Relaxed structures: Rb2S

Biaxial strain was applied to Rb2S in the (001) plane. Positive strain is tensile. The atoms and the rest of the lattice relaxed, so that the only stress is the imposed one.

Rb2S (Fm-3m), relaxed in PBE (Quantum ESPRESSO):
{"group": "Fm-3m", "cell": {"a": 7.802}, "sites": [["Rb", "8c", 0.25, 0.25, 0.25], ["S", "4a", 0, 0, 0]]}

Rb2S (Fm-3m), -1% biaxial strain in the (001) plane, relaxed in PBE (Quantum ESPRESSO):
{"group": "I4/mmm", "cell": {"a": 5.462, "c": 7.853}, "sites": [["Rb", "4d", 0, 0.5, 0.25], ["S", "2a", 0, 0, 0]]}

Rb2S (Fm-3m), -2% biaxial strain in the (001) plane, relaxed in PBE (Quantum ESPRESSO):
{"group": "I4/mmm", "cell": {"a": 5.406, "c": 7.906}, "sites": [["Rb", "4d", 0, 0.5, 0.25], ["S", "2a", 0, 0, 0]]}

Rb2S (Fm-3m), -3% biaxial strain in the (001) plane, relaxed in PBE (Quantum ESPRESSO):
{"group": "I4/mmm", "cell": {"a": 5.351, "c": 7.961}, "sites": [["Rb", "4d", 0, 0.5, 0.25], ["S", "2a", 0, 0, 0]]}

Rb2S (Fm-3m), -3% biaxial strain in the (001) plane, other dimensions held, relaxed in PBE (Quantum ESPRESSO):
{"group": "I4/mmm", "cell": {"a": 5.351, "c": 7.802}, "sites": [["Rb", "4d", 0, 0.5, 0.25], ["S", "2a", 0, 0, 0]]}
